Relaxed structures: GaN

In GaN, a fraction x of the N atoms was replaced by As. Every composition used one cell of 6 atoms with 3 of these sites, and the atoms and the lattice relaxed.

GaAs (I-4m2), relaxed in PBEsol (VASP):
{"group": "I-4m2", "cell": {"a": 4.006, "c": 5.662}, "sites": [["As", "2c", 0, 0.5, 0.25], ["Ga", "2a", 0, 0, 0]]}
